Computed properties of Au4Ni2Pd3Sb3 (P3m1)

Au4Ni2Pd3Sb3 was built from Au4Cu2Pd3Sn3 (P3m1; itself made from AuSn by substitution) by replacing Sn by Sb, then replacing Cu by Ni.

Method
The geometry is from PBE (420 eV cutoff) under symmetry constraints. Values from the machine-learned potential MACE-MPA-0 follow a separate relaxation.

Computing times, on virtual CPUs of a shared Intel Xeon (Granite Rapids) server
Method | k-points | One run
PBE | 9×9×2 | 96 s on 8 CPUs
MACE-MPA-0 | n/a | under 1 s on 1 CPU
One run is the wall time to compute the 12-atom cell from scratch, at fixed geometry with those k-points, plus any analysis of its bands, orbitals and charges, which differs between methods.

A machine-learned potential finds that this structure, once disturbed, distorts and gains at least 95 meV per atom. The density of states is a broadened average over interpolated bands, and can be 20% or more from the value at the Fermi level itself. Bulk Au4Ni2Pd3Sb3 was computed with parallel spins. At its relaxed geometry under PBE, the lower of two antiparallel starts ends within 15 meV per magnetic atom, so the true order is left open.

Properties
Property | PBE | MACE-MPA-0
Formation energy (eV/atom) | 0.080 | 0.073
Spin moment per atom (μB) | 0.08 | n/a
Volume per atom (Å³) | 20.18 | 20.29
Density of states within 0.4 eV of E_F (states/eV per atom) | 0.76 | n/a

It has no band gap in PBE, and the states at the Fermi level are mainly Ni d, Pd d and Sb p. r2SCAN in a DFT program has no result, as it didn't converge within the allowed steps.

Stability
At 0 K, MACE-MPA-0 finds a vibration that is very soft or unstable. In PBE it is unstable against its elements.

Structure
Trigonal, P3m1 (No. 156), with a = 4.165 Å, c = 16.121 Å
Ni 1a (0, 0, 0.4842), 1a (0, 0, 0.3424)
Pd 1c (2/3, 1/3, 0.2945), 1b (1/3, 2/3, 0.1039), 1b (1/3, 2/3, 0.4052)
Sb 1c (2/3, 1/3, 0.5118), 1c (2/3, 1/3, 0.9358), 1b (1/3, 2/3, 0.7379)
Au 1a (0, 0, 0.1901), 1a (0, 0, 0.0188), 1a (0, 0, 0.8319), 1a (0, 0, 0.6435)